In2Se5 (I4/m)

The starting structure is a calculated one from the Open Quantum Materials Database.

Method
r2SCAN: meta-GGA DFT (our DFT code), gave the structure
HSE06: hybrid DFT (our DFT code), at the r2SCAN geometry
PBEsol: plane-wave DFT (our DFT code), relaxed for itself

Computing times, on virtual CPUs of a shared Intel Xeon server
Method | k-points | One run
r2SCAN (our DFT code) | 5×5×5 | 56 s on 1 CPU
PBEsol (our DFT code) | 5×5×5 | 30 s on 1 CPU
rSCAN (GPAW) | 5×5×5 | not given
DD-RSH-CAM (VASP) | 3×3×3 | not given
HSE06 (our DFT code) | 3×3×3 | 74 s on 1 CPU
RPA@r2SCAN (VASP) | n/a | not given
One run is the wall time to compute the 7-atom cell from scratch, at fixed geometry with those k-points, plus any analysis of its bands, orbitals and charges, which differs between methods. One run of DD-RSH-CAM (VASP) leaves out the run for its permittivity. The RPA's time for a cell covers about twenty starts of its program, on the primitive cell and several k-meshes, which count as one run.

Structure
data_In2Se5
_symmetry_space_group_name_H-M 'I4/m'
_symmetry_Int_Tables_number 87
_cell_length_a 7.474
_cell_length_b 7.474
_cell_length_c 7.043
_cell_angle_alpha 90
_cell_angle_beta 90
_cell_angle_gamma 90
loop_
_atom_site_label
_atom_site_fract_x
_atom_site_fract_y
_atom_site_fract_z
Se1 0 0 0
Se2 0.179 0.3101 0
In1 0 0.5 0.25

In has 4 Se at 2.63 Å.

Properties
Band gap (eV): r2SCAN gives 1.65, HSE06 gives 2.01, PBEsol gives 1.16
Formation energy (eV/atom): r2SCAN gives −0.442, PBEsol gives −0.329
Volume per atom (Å³): r2SCAN gives 28.10, PBEsol gives 26.57
Mean static permittivity: r2SCAN gives 24.0, PBEsol gives 22.3
Bulk modulus (GPa): PBEsol gives 24
Harmonic-mean electron mass (m_e): r2SCAN gives 0.221, PBEsol gives 0.181

In r2SCAN the gap is indirect; the valence edge is mainly Se p. HLE16 in the program VASP disagrees on the harmonic-mean electron mass, giving 0.341 m_e. The machine-learned potential MACE-MPA-0 disagrees on the volume per atom, giving 30.60 Å³.

Stability
At 0 K, r2SCAN finds no imaginary vibration at the zone centre, though the machine-learned potential MACE-MPA-0 finds it unstable, with imaginary vibration at the zone centre (down to 62i cm⁻¹). The RPA's numerical error is about 5 meV per atom in a crystal with a clear gap and 15 in one without, or at times three times that, so it doesn't resolve smaller differences. In RPA@r2SCAN (VASP), at the r2SCAN geometry, this crystal's formation energy from the elements is −0.403 eV/atom.